Relaxed structures: V5P3

One point defect at a time was put into V5P3: V vacancy (8-fold site); P-on-V antisite (8-fold site); V vacancy (15-fold site). The perfect cell has 32 atoms. Its lattice was held, and the atoms relaxed.

V5P3 (P63/mcm), relaxed in r2SCAN+D3(BJ):
{"group": "P6_3/mcm", "cell": {"a": 6.868, "c": 4.746}, "sites": [["P", "6g", 0, 0.387, 0.75], ["V", "4d", "1/3", "2/3", 0], ["V", "6g", 0, 0.2536, 0.25]]}

A neutral V vacancy (8-fold site) in V5P3 (P63/mcm), 32-atom cell, relaxed in r2SCAN (doubtful: the result may have an error that comes from the set-up or the analysis):
{"group": "P312", "cell": {"a": 6.91, "c": 9.56}, "sites": [["P", "6l", 0.0019, 0.3896, 0.3738], ["P", "6l", 0.0055, 0.3919, 0.8806], ["V", "1d", "1/3", "2/3", 0.5], ["V", "1e", "2/3", "1/3", 0], ["V", "1f", "2/3", "1/3", 0.5], ["V", "2h", "1/3", "2/3", 0.238], ["V", "2i", "2/3", "1/3", 0.2495], ["V", "6l", 0, 0.2537, 0.1303], ["V", "6l", 0.2552, 0.0014, 0.6242]]}

A neutral V vacancy (8-fold site) in V5P3 (P63/mcm), 32-atom cell, relaxed in PBEsol (doubtful: the result may have an error that comes from the set-up or the analysis):
{"group": "P312", "cell": {"a": 6.871, "c": 9.495}, "sites": [["P", "6l", 0.0021, 0.3909, 0.3736], ["P", "6l", 0.0059, 0.3938, 0.8809], ["V", "1d", "1/3", "2/3", 0.5], ["V", "1e", "2/3", "1/3", 0], ["V", "1f", "2/3", "1/3", 0.5], ["V", "2h", "1/3", "2/3", 0.2376], ["V", "2i", "2/3", "1/3", 0.2495], ["V", "6l", 0.252, 0.0004, 0.1294], ["V", "6l", 0.2534, 0.0015, 0.6241]]}

A neutral V vacancy (8-fold site) in V5P3 (P63/mcm), 32-atom cell, relaxed in r2SCAN+D3(BJ) (doubtful: the result may have an error that comes from the set-up or the analysis):
{"group": "P312", "cell": {"a": 6.868, "c": 9.491}, "sites": [["P", "6l", 0.0019, 0.3903, 0.3737], ["P", "6l", 0.006, 0.3931, 0.8812], ["V", "1d", "1/3", "2/3", 0.5], ["V", "1e", "2/3", "1/3", 0], ["V", "1f", "2/3", "1/3", 0.5], ["V", "2h", "1/3", "2/3", 0.2378], ["V", "2i", "2/3", "1/3", 0.2494], ["V", "6l", 0.2522, 0.0001, 0.13], ["V", "6l", 0.2537, 0.0014, 0.6244]]}

A neutral P-on-V antisite (8-fold site) in V5P3 (P63/mcm), 32-atom cell, relaxed in r2SCAN:
32
Lattice="6.91 0 0 -3.455 5.9842 0 0 0 9.5595" pbc="T T T"
V 3.435 1.988 0.013
P -0.482 3.874 0.016
P 4.303 0.054 1.195
V -0.863 1.647 1.156
P 1.37 2.275 1.239
V 2.526 4.467 1.22
V -1.643 5.934 1.2
P 4.643 3.68 1.376
V 0.017 4.023 2.221
V 3.448 1.97 2.436
V 5.177 0.026 3.61
V 0.881 1.508 3.631
P -1.321 2.348 3.581
P 2.087 3.67 3.594
P -0.772 5.967 3.583
V 4.296 4.475 3.663
V 3.461 2.004 4.794
V -0.001 3.997 4.789
V 1.758 0.028 5.938
V 6.02 1.512 5.937
P 1.328 2.346 5.998
P -2.089 3.688 6.012
V 2.593 4.476 5.962
P 0.771 5.974 5.992
V 3.453 2.029 7.153
V 0.028 3.995 7.357
P 2.674 0.07 8.304
V 0.869 1.552 8.344
P 5.536 2.218 8.278
P 2.158 3.69 8.402
V -2.508 4.467 8.396
V 1.692 5.955 8.356

A neutral P-on-V antisite (8-fold site) in V5P3 (P63/mcm), 32-atom cell, relaxed in PBEsol:
32
Lattice="6.8708 0 0 -3.4354 5.9502 0 0 0 9.4949" pbc="T T T"
V 3.423 1.978 0.012
P -0.431 3.913 0.016
P 4.259 0.052 1.194
V -0.856 1.612 1.155
P 1.363 2.276 1.218
V 2.521 4.455 1.209
V -1.657 5.906 1.187
P 4.631 3.646 1.357
V 0.017 3.992 2.219
V 3.425 1.96 2.419
V 5.152 0.024 3.578
V 0.871 1.491 3.593
P -1.319 2.338 3.56
P 2.074 3.644 3.571
V 4.27 4.456 3.629
P -0.764 5.931 3.56
V 3.438 1.99 4.76
V -0.002 3.972 4.757
V 1.735 0.025 5.907
V 5.993 1.492 5.909
V 2.582 4.457 5.932
P 0.76 5.938 5.948
P 1.322 2.335 5.954
P -2.075 3.658 5.966
V 3.435 2.015 7.104
V 0.025 3.971 7.296
P 2.662 0.071 8.244
P 5.504 2.219 8.233
V 0.855 1.527 8.295
P 2.136 3.653 8.342
V -2.508 4.447 8.34
V 1.688 5.919 8.306

A neutral P-on-V antisite (8-fold site) in V5P3 (P63/mcm), 32-atom cell, relaxed in r2SCAN+D3(BJ):
32
Lattice="6.8684 0 0 -3.4342 5.9482 0 0 0 9.491" pbc="T T T"
V 3.418 1.977 0.013
P -0.47 3.867 0.016
V -0.855 1.625 1.148
P 4.27 0.051 1.186
P 1.361 2.269 1.224
V 2.517 4.45 1.209
V -1.645 5.902 1.186
P 4.62 3.655 1.364
V 0.016 3.996 2.21
V 3.426 1.958 2.416
V 5.154 0.025 3.581
V 0.87 1.49 3.601
P -1.316 2.337 3.553
P 2.073 3.644 3.567
V 4.267 4.457 3.635
P -0.764 5.931 3.557
V 3.44 1.991 4.759
V -0.001 3.973 4.755
V 1.737 0.026 5.899
V 5.99 1.495 5.897
V 2.581 4.457 5.923
P 0.762 5.937 5.949
P 1.322 2.334 5.955
P -2.075 3.661 5.97
V 3.433 2.016 7.104
V 0.025 3.97 7.3
P 2.664 0.067 8.247
P 5.504 2.211 8.223
V 0.86 1.528 8.289
P 2.138 3.661 8.343
V -2.503 4.448 8.337
V 1.693 5.919 8.298

A neutral V vacancy (15-fold site) in V5P3 (P63/mcm), 32-atom cell, relaxed in r2SCAN (doubtful: the result may have an error that comes from the set-up or the analysis):
{"group": "Amm2", "cell": {"a": 9.56, "b": 11.968, "c": 6.91}, "sites": [["P", "2a", 0, 0, 0.3877], ["P", "2b", 0.5, 0, 0.3841], ["P", "4c", 0.2575, 0, 0.6136], ["P", "4d", 0, 0.1746, 0.8087], ["P", "4e", 0.5, 0.192, 0.8056], ["P", "8f", 0.2492, 0.1928, 0.1926], ["V", "2b", 0.5, 0, 0.7419], ["V", "4c", 0.2454, 0, 0.2565], ["V", "4d", 0, 0.1351, 0.1362], ["V", "4e", 0.5, 0.1276, 0.1287], ["V", "8f", 0.1234, 0.1681, 0.5009], ["V", "8f", 0.2515, 0.1272, 0.8699], ["V", "8f", 0.3759, 0.1685, 0.4968]]}

A neutral V vacancy (15-fold site) in V5P3 (P63/mcm), 32-atom cell, relaxed in PBEsol (doubtful: the result may have an error that comes from the set-up or the analysis):
{"group": "Amm2", "cell": {"a": 9.495, "b": 11.9, "c": 6.871}, "sites": [["P", "2a", 0, 0, 0.6138], ["P", "2b", 0.5, 0, 0.6096], ["P", "4c", 0.2437, 0, 0.3882], ["P", "4d", 0, 0.1928, 0.1951], ["P", "4e", 0.5, 0.1758, 0.1925], ["P", "8f", 0.2509, 0.1936, 0.8065], ["V", "2a", 0, 0, 0.2557], ["V", "4c", 0.2539, 0, 0.7457], ["V", "4d", 0, 0.1263, 0.8726], ["V", "4e", 0.5, 0.1335, 0.8643], ["V", "8f", 0.1243, 0.1684, 0.5031], ["V", "8f", 0.2488, 0.1264, 0.1289], ["V", "8f", 0.3765, 0.168, 0.4992]]}

A neutral V vacancy (15-fold site) in V5P3 (P63/mcm), 32-atom cell, relaxed in r2SCAN+D3(BJ) (doubtful: the result may have an error that comes from the set-up or the analysis):
{"group": "Amm2", "cell": {"a": 9.491, "b": 11.896, "c": 6.868}, "sites": [["P", "2a", 0, 0, 0.6152], ["P", "2b", 0.5, 0, 0.6107], ["P", "4c", 0.2433, 0, 0.3875], ["P", "4d", 0, 0.1922, 0.1946], ["P", "4e", 0.5, 0.1739, 0.1915], ["P", "8f", 0.2506, 0.1933, 0.807], ["V", "2a", 0, 0, 0.257], ["V", "4c", 0.2546, 0, 0.7455], ["V", "4d", 0, 0.127, 0.872], ["V", "4e", 0.5, 0.1346, 0.8638], ["V", "8f", 0.1242, 0.1684, 0.5031], ["V", "8f", 0.2486, 0.126, 0.1291], ["V", "8f", 0.3766, 0.1683, 0.4994]]}
